K5AgO2S (P4/mmm)

This crystal was modelled from K5AuO2Te (P4/mmm) by replacing Te by S, then replacing Au by Ag.

How was it computed?
The geometry is from PBEsol (our DFT code, 420 eV cutoff) under symmetry constraints. Values from the hybrid HSE06 (our DFT code) and the machine-learned potential SevenNet-l3i5 follow a separate relaxation.

Computing times, on virtual CPUs of a shared AMD EPYC server
Method | k-points | One run
PBEsol (our DFT code) | 6×6×4 | 29 s on 1 CPU
r2SCAN (VASP) | 6×6×4 | not given
SCAN+rVV10 (VASP) | 6×6×4 | not given
DD-RSH-CAM (our DFT code) | 4×4×2 | 2.1 min on 1 CPU
HSE06 (our DFT code) | 6×6×4 | 62 s on 4 CPUs
SevenNet-l3i5 | n/a | under 1 s on 1 CPU
One run is the wall time to compute the 9-atom cell from scratch, at fixed geometry with those k-points, plus any analysis of its bands, orbitals and charges, which differs between methods. One run of DD-RSH-CAM (our DFT code) leaves out the run for its permittivity.

The formation energy's elemental references include the S8 molecule.

What does the calculation predict?
Band gap (eV): PBEsol gives 1.70, HSE06 gives 2.89
Formation energy (eV/atom): PBEsol gives −1.018, HSE06 gives −1.003, SevenNet-l3i5 gives −1.030
Volume per atom (Å³): PBEsol gives 27.06, HSE06 gives 27.88, SevenNet-l3i5 gives 28.54
Bulk modulus (GPa): PBEsol gives 27, HSE06 gives 26, SevenNet-l3i5 gives 24

In PBEsol the gap is nearly direct; the valence edge is mainly O p. The hybrid DD-RSH-CAM in our DFT code disagrees on the band gap, giving 4.63 eV.

What is known of its stability?
At 0 K, PBEsol finds no imaginary vibration at the zone centre, though SevenNet-l3i5 finds it unstable, with imaginary vibration in a supercell of 36 atoms (down to 33i cm⁻¹).

Where are the atoms?
data_K5AgO2S
_symmetry_space_group_name_H-M 'P4/mmm'
_symmetry_Int_Tables_number 123
_cell_length_a 5.181
_cell_length_b 5.181
_cell_length_c 9.072
_cell_angle_alpha 90
_cell_angle_beta 90
_cell_angle_gamma 90
loop_
_atom_site_label
_atom_site_fract_x
_atom_site_fract_y
_atom_site_fract_z
O1 0 0 0.2802
K1 0 0 0
K2 0 0.5 0.2398
S1 0.5 0.5 0
Ag1 0 0 0.5